Relaxed structures: LaCu2GaGe

One point defect at a time was put into LaCu2GaGe: Cu vacancy; Ga-on-La antisite. The perfect cell has 25 atoms. Its lattice was held, and the atoms relaxed.

LaCu2GaGe (I4mm), relaxed in PBEsol:
{"group": "I4mm", "cell": {"a": 4.208, "c": 10.011}, "sites": [["Cu", "4b", 0, 0.5, 0.248], ["Ga", "2a", 0, 0, 0.3719], ["Ge", "2a", 0, 0, 0.6248], ["La", "2a", 0, 0, 0.0003]]}

A neutral Cu vacancy in LaCu2GaGe (I4mm), 25-atom cell, relaxed in r2SCAN:
24
Lattice="6.3667 2.1222 5.0572 2.1222 -6.3667 -5.0572 6.3667 2.1222 -5.0572" pbc="T T T"
Cu 6.377 -4.312 -7.611
Cu 8.585 -2.1 -7.602
La 6.368 -2.116 -5.127
La 6.367 2.122 -5.053
La 10.602 -2.105 -4.963
Ge 4.264 -4.2 -3.87
Ge 4.225 -0.045 -3.87
Ge 8.453 0.008 -3.701
Ge 12.77 -0.008 -3.701
Cu 6.353 -4.152 -2.563
Cu 8.479 2.189 -2.554
Cu 4.244 -2.122 -2.541
Cu 8.427 -2.133 -2.546
Cu 6.27 -0.022 -2.545
Ga 10.603 -2.18 -1.389
Ga 10.619 2.18 -1.389
Ga 6.367 2.122 -1.309
Ga 2.159 -2.126 -1.222
Ga 6.33 -2.118 -1.222
La 8.487 -0.006 -0.07
La 4.254 -0.017 0.094
Ge 6.367 2.122 1.256
Cu 6.428 0.011 2.511
Cu 8.503 2.03 2.495

A neutral Cu vacancy in LaCu2GaGe (I4mm), 25-atom cell, relaxed in PBEsol:
24
Lattice="6.3114 2.1038 5.0057 2.1038 -6.3114 -5.0057 6.3114 2.1038 -5.0057" pbc="T T T"
Cu 6.326 -4.296 -7.54
Cu 8.497 -2.073 -7.53
La 6.323 -2.1 -5.06
La 6.311 2.104 -5.002
La 10.513 -2.101 -4.919
Ge 4.219 -4.155 -3.847
Ge 4.196 -0.052 -3.847
Ge 8.422 0.018 -3.64
Ge 12.616 -0.018 -3.64
Cu 6.287 -4.129 -2.534
Cu 4.208 -2.104 -2.518
Cu 8.328 -2.117 -2.519
Cu 6.23 -0.031 -2.524
Cu 8.401 2.193 -2.534
Ga 10.501 -2.101 -1.402
Ga 10.537 2.101 -1.402
Ga 6.311 2.104 -1.296
Ga 2.151 -2.105 -1.191
Ga 6.264 -2.103 -1.191
La 8.403 -0.004 -0.054
La 4.214 -0.003 0.087
Ge 6.311 2.104 1.247
Cu 6.398 0.014 2.487
Cu 8.44 2.025 2.472

A neutral Ga-on-La antisite in LaCu2GaGe (I4mm), 25-atom cell, relaxed in r2SCAN:
{"group": "I4", "cell": {"a": 9.491, "c": 10.114}, "sites": [["Cu", "4b", 0, 0.5, 0.2544], ["Cu", "8c", 0.096, 0.8026, 0.7511], ["Cu", "8c", 0.0973, 0.8042, 0.2495], ["Ga", "2a", 0, 0, 0.3741], ["Ga", "2a", 0, 0, 0.8988], ["Ga", "8c", 0.1035, 0.3011, 0.877], ["Ge", "2a", 0, 0, 0.617], ["Ge", "8c", 0.1014, 0.3016, 0.1333], ["La", "8c", 0.1009, 0.3025, 0.5058]]}

A neutral Ga-on-La antisite in LaCu2GaGe (I4mm), 25-atom cell, relaxed in PBEsol:
{"group": "I4", "cell": {"a": 9.408, "c": 10.011}, "sites": [["Cu", "4b", 0, 0.5, 0.253], ["Cu", "8c", 0.0937, 0.8045, 0.7523], ["Cu", "8c", 0.0945, 0.8072, 0.2462], ["Ga", "2a", 0, 0, 0.377], ["Ga", "2a", 0, 0, 0.9203], ["Ga", "8c", 0.1063, 0.3029, 0.8747], ["Ge", "2a", 0, 0, 0.6192], ["Ge", "8c", 0.1036, 0.3026, 0.132], ["La", "8c", 0.1006, 0.3027, 0.5054]]}
